RuCoNi (P3m1)

RuCoNi was built from RuCo2 (P-3m1; itself made from Co by substitution) by replacing 50% of the Co by Rh in an ordered pattern, then replacing Rh by Ni.

How was it computed?
The geometry is from PBEsol (VASP, 450 eV cutoff) under symmetry constraints. Values from the machine-learned potential MACE-MPA-0 follow a separate relaxation.

Computing times, on virtual CPUs of a shared server
Method | k-points | One run
PBEsol (VASP) | 16×16×6 | 3.2 min on 1 CPU
MACE-MPA-0 | n/a | under 1 s on 1 CPU
One run is the wall time to compute the 3-atom cell from scratch, at fixed geometry with those k-points, plus any analysis of its bands, orbitals and charges, which differs between methods.

The density of states is a broadened average over interpolated bands, and can be 20% or more from the value at the Fermi level itself. The Fermi velocity is from interpolated bands, which at times puts it 10 to 20% too low. Bulk RuCoNi was computed with parallel spins. At its relaxed geometry under PBEsol, the lower of two antiparallel starts ends within 15 meV per magnetic atom, so the true order is left open.

What does the calculation predict?
Property | PBEsol | MACE-MPA-0
Formation energy (eV/atom) | 0.165 | 0.164
Spin moment per atom (μB) | 0.61 | n/a
Volume per atom (Å³) | 11.55 | 12.19
Bulk modulus (GPa) | n/a | 228
Density of states at E_F (states/eV per atom) | 1.48 | n/a
Mean Fermi velocity (10⁵ m/s) | 2.8 | n/a

It has no band gap in PBEsol, and the states at the Fermi level are mainly Co d, Ni d and Ru d.

What is known of its stability?
At 0 K, MACE-MPA-0 finds no imaginary vibration in a supercell of 48 atoms. In PBEsol it is unstable against its elements.

Where are the atoms?
The crystal is trigonal, P3m1 (No. 156), with a = 2.558 Å, c = 6.114 Å. Its sites are Ni 1b (1/3, 2/3, 0.660); Co 1c (2/3, 1/3, 0.337); Ru 1a (0, 0, 0.004).